Computed properties of SrGaSi (I41md)

The starting structure is a calculated one from the Alexandria database (agm002317214).

r2SCAN: meta-GGA DFT (our DFT code), gave the structure
PBEsol: plane-wave DFT (our DFT code), relaxed for itself

Computing times, on virtual CPUs of a shared AMD EPYC server
Method | k-points | One run
r2SCAN (our DFT code) | 9×9×9 | 67 s on 1 CPU
PBEsol (our DFT code) | 9×9×9 | 41 s on 1 CPU
rSCAN (GPAW) | 9×9×9 | not given
OFR2 (VASP) | 9×9×9 | not given
HSE06 (our DFT code) | 7×7×7 | 59 s on 4 CPUs
One run is the wall time to compute the 6-atom cell from scratch, at fixed geometry with those k-points, plus any analysis of its bands, orbitals and charges, which differs between methods.

The plasma energy is the unscreened one, from the bands' slopes on the Fermi surface, which was sampled on a fine grid of its own, and not on the k-mesh. It is not the plasmon's energy, which is shifted by transitions between bands. Among metals that have been measured, Drude fits to optical data mostly come within 10% of such values for simple and noble metals. They are up to about 40% lower for transition metals and their compounds, and lower still for strongly correlated ones. The mean over directions is a root mean square. The resistivity is only the part that phonons cause in a perfect, ordered crystal, by the Boltzmann equation with harmonic phonons and no thermal expansion. In tests, half of 74 compounds measured 1.1 to 2 times r2SCAN's value, or 1.2 to 2.1 times PBEsol's, in part from their defects. A quarter measured more, carbides often several times as much, and a few about a third less than was computed. With a mean free path under about 3 nm a real metal's resistivity begins to saturate. That is left out, and may be why PBEsol puts titanium's and vanadium's about 25% high. Vanadium's is 60% high in r2SCAN, which makes its coupling too strong. The mean over directions is the inverse of the mean conductivity, and is near a polycrystal's value.

data_SrGaSi
_symmetry_space_group_name_H-M 'I41md'
_symmetry_Int_Tables_number 109
_cell_length_a 4.393
_cell_length_b 4.393
_cell_length_c 14.664
_cell_angle_alpha 90
_cell_angle_beta 90
_cell_angle_gamma 90
loop_
_atom_site_label
_atom_site_fract_x
_atom_site_fract_y
_atom_site_fract_z
Si1 0 0 0.4171
Ga1 0 0 0.5829
Sr1 0 0 0

At 0 K, r2SCAN finds no imaginary vibration in a supercell of 162 atoms.

Property | Method and value
Formation energy (eV/atom) | r2SCAN gives −0.502, PBEsol gives −0.474
Volume per atom (Å³) | r2SCAN gives 23.58, PBEsol gives 22.88
Resistivity from phonons at 300 K (mean over directions), in μΩ cm | r2SCAN gives 85.2, PBEsol gives 70.4
Drude plasma energy (mean over directions), in eV | r2SCAN gives 4.15, PBEsol gives 4.16

It has no band gap in r2SCAN. It has none in HSE06 either.

A sample of this composition has been made, with a cell that fits P6/mmm (Imai et al., 2002).